Relaxed structures: Cd3Be3S5Se

One point defect at a time was put into Cd3Be3S5Se: S vacancy (site 3 of 5); Be vacancy (site 3 of 3); Cd vacancy (site 2 of 3). The perfect cell has 36 atoms. Its lattice was held, and the atoms relaxed.

Cd3Be3S5Se (P3m1), relaxed in r2SCAN (VASP):
{"group": "P3m1", "cell": {"a": 3.804, "c": 19.276}, "sites": [["Be", "1b", "1/3", "2/3", 0.3225], ["Be", "1b", "1/3", "2/3", 0.6526], ["Be", "1c", "2/3", "1/3", 0.182], ["Cd", "1a", 0, 0, 0.0151], ["Cd", "1a", 0, 0, 0.4852], ["Cd", "1c", "2/3", "1/3", 0.825], ["S", "1a", 0, 0, 0.3554], ["S", "1a", 0, 0, 0.8864], ["S", "1b", "1/3", "2/3", 0.2151], ["S", "1b", "1/3", "2/3", 0.5457], ["S", "1c", "2/3", "1/3", 0.0754], ["Se", "1c", "2/3", "1/3", 0.6898]]}

A neutral S vacancy (site 3 of 5) in Cd3Be3S5Se (P3m1), 36-atom cell, relaxed in r2SCAN (VASP):
35
Lattice="0 6.5892 0 -5.7064 -3.2946 0 0 0 19.2762" pbc="T T T"
S -3.804 0.073 2.06
S -5.683 -3.265 2.192
S -1.925 3.325 2.192
Cd -5.667 -1.034 3.328
Cd -1.941 -1.034 3.328
Cd -3.804 2.194 3.404
Se -5.699 -1.071 5.941
Se -1.91 -1.071 5.941
Se -3.804 2.236 5.992
Be -3.804 -2.143 6.732
Be -5.706 1.116 6.675
Be -1.903 1.116 6.675
S -5.701 1.09 8.719
S -1.907 1.09 8.719
S -3.804 -2.119 8.809
Cd -1.898 3.281 9.893
Cd -0.004 6.575 9.893
Cd -3.804 0.092 10.031
S -1.791 3.12 12.394
S -0.111 6.415 12.394
S -3.804 0.496 12.491
Be -1.745 1.07 13.04
Be -0.157 4.364 13.04
Be -3.804 2.745 13.306
S -1.743 0.983 15.155
S -0.159 4.277 15.155
Be -3.804 2.073 15.385
Be -0.606 2.462 15.995
Be -1.296 5.756 15.995
S -3.804 2.442 17.511
S -5.694 -1.019 17.881
S -1.914 -1.019 17.881
Cd -3.804 0.336 18.834
Cd -5.645 -3.26 19.005
Cd -1.963 3.329 19.005

A neutral S vacancy (site 3 of 5) in Cd3Be3S5Se (P3m1), 36-atom cell, relaxed in PBEsol (VASP):
35
Lattice="0 6.5382 0 -5.6623 -3.2691 0 0 0 19.1181" pbc="T T T"
S -3.775 0.077 2.043
S -5.634 -3.243 2.178
S -1.915 3.296 2.178
Cd -5.622 -1.025 3.295
Cd -1.927 -1.025 3.295
Cd -3.775 2.172 3.385
Se -5.653 -1.061 5.893
Se -1.897 -1.061 5.893
Se -3.775 2.222 5.954
Be -1.884 1.11 6.605
Be -0.003 4.38 6.605
Be -3.775 -2.125 6.675
S -1.886 1.083 8.644
S -0.002 4.352 8.644
S -3.775 -2.099 8.747
Cd -1.882 3.252 9.816
Cd -0.006 6.521 9.816
Cd -3.775 0.107 9.935
S -1.779 3.112 12.3
S -0.108 6.382 12.3
S -3.775 0.527 12.382
Be -1.729 1.079 12.935
Be -0.158 4.348 12.935
Be -3.775 2.675 13.149
S -1.759 0.967 15.035
S -0.128 4.236 15.035
Be -3.775 1.99 15.253
Be -0.617 2.435 15.88
Be -1.27 5.704 15.88
S -3.775 2.449 17.343
S -5.633 -1.017 17.75
S -1.917 -1.017 17.75
Cd -3.775 0.373 18.682
Cd -5.607 3.287 18.852
Cd -1.942 3.287 18.852

A neutral Be vacancy (site 3 of 3) in Cd3Be3S5Se (P3m1), 36-atom cell, spin-polarized, relaxed in r2SCAN (VASP):
{"group": "P31m", "cell": {"a": 6.589, "c": 19.276}, "sites": [["Be", "1a", 0, 0, 0.3494], ["Be", "2b", "1/3", "2/3", 0.3473], ["Be", "2b", "1/3", "2/3", 0.6771], ["Be", "3c", 0, 0.6637, 0.8158], ["Cd", "3c", 0, 0.3344, 0.9844], ["Cd", "3c", 0, 0.3368, 0.5173], ["Cd", "3c", 0, 0.6677, 0.1752], ["S", "1a", 0, 0, 0.4568], ["S", "1a", 0, 0, 0.7895], ["S", "2b", "1/3", "2/3", 0.4529], ["S", "2b", "1/3", "2/3", 0.7863], ["S", "3c", 0, 0.3342, 0.1133], ["S", "3c", 0, 0.3921, 0.6427], ["S", "3c", 0, 0.6684, 0.9244], ["Se", "3c", 0, 0.6679, 0.3101]]}

A neutral Be vacancy (site 3 of 3) in Cd3Be3S5Se (P3m1), 36-atom cell, spin-polarized, relaxed in PBEsol (VASP):
{"group": "P31m", "cell": {"a": 6.538, "c": 19.118}, "sites": [["Be", "1a", 0, 0, 0.3496], ["Be", "2b", "1/3", "2/3", 0.3469], ["Be", "2b", "1/3", "2/3", 0.6774], ["Be", "3c", 0, 0.6692, 0.8145], ["Cd", "3c", 0, 0.334, 0.9843], ["Cd", "3c", 0, 0.3375, 0.518], ["Cd", "3c", 0, 0.6682, 0.1752], ["S", "1a", 0, 0, 0.4575], ["S", "1a", 0, 0, 0.7874], ["S", "2b", "1/3", "2/3", 0.4532], ["S", "2b", "1/3", "2/3", 0.7869], ["S", "3c", 0, 0.3346, 0.1133], ["S", "3c", 0, 0.392, 0.6435], ["S", "3c", 0, 0.6681, 0.9242], ["Se", "3c", 0, 0.668, 0.3104]]}

A neutral Cd vacancy (site 2 of 3) in Cd3Be3S5Se (P3m1), 36-atom cell, spin-polarized, relaxed in r2SCAN (VASP):
{"group": "P31m", "cell": {"a": 6.589, "c": 19.276}, "sites": [["Be", "3c", 0, 0.3311, 0.8154], ["Be", "3c", 0, 0.6701, 0.6729], ["Be", "3c", 0, 0.6709, 0.3535], ["Cd", "1a", 0, 0, 0.9857], ["Cd", "2b", "1/3", "2/3", 0.5086], ["Cd", "2b", "1/3", "2/3", 0.9844], ["Cd", "3c", 0, 0.335, 0.1774], ["S", "1a", 0, 0, 0.1152], ["S", "1a", 0, 0, 0.6462], ["S", "2b", "1/3", "2/3", 0.1138], ["S", "2b", "1/3", "2/3", 0.6411], ["S", "3c", 0, 0.3325, 0.9237], ["S", "3c", 0, 0.667, 0.7831], ["S", "3c", 0, 0.7046, 0.4585], ["Se", "3c", 0, 0.3359, 0.3128]]}

A neutral Cd vacancy (site 2 of 3) in Cd3Be3S5Se (P3m1), 36-atom cell, spin-polarized, relaxed in PBEsol (VASP):
{"group": "P31m", "cell": {"a": 6.538, "c": 19.118}, "sites": [["Be", "3c", 0, 0.3318, 0.8142], ["Be", "3c", 0, 0.6708, 0.3537], ["Be", "3c", 0, 0.6727, 0.6719], ["Cd", "1a", 0, 0, 0.9858], ["Cd", "2b", "1/3", "2/3", 0.5085], ["Cd", "2b", "1/3", "2/3", 0.9844], ["Cd", "3c", 0, 0.3352, 0.1778], ["S", "1a", 0, 0, 0.1154], ["S", "1a", 0, 0, 0.6448], ["S", "2b", "1/3", "2/3", 0.114], ["S", "2b", "1/3", "2/3", 0.6413], ["S", "3c", 0, 0.3324, 0.9237], ["S", "3c", 0, 0.6665, 0.7832], ["S", "3c", 0, 0.71, 0.4594], ["Se", "3c", 0, 0.3361, 0.3134]]}
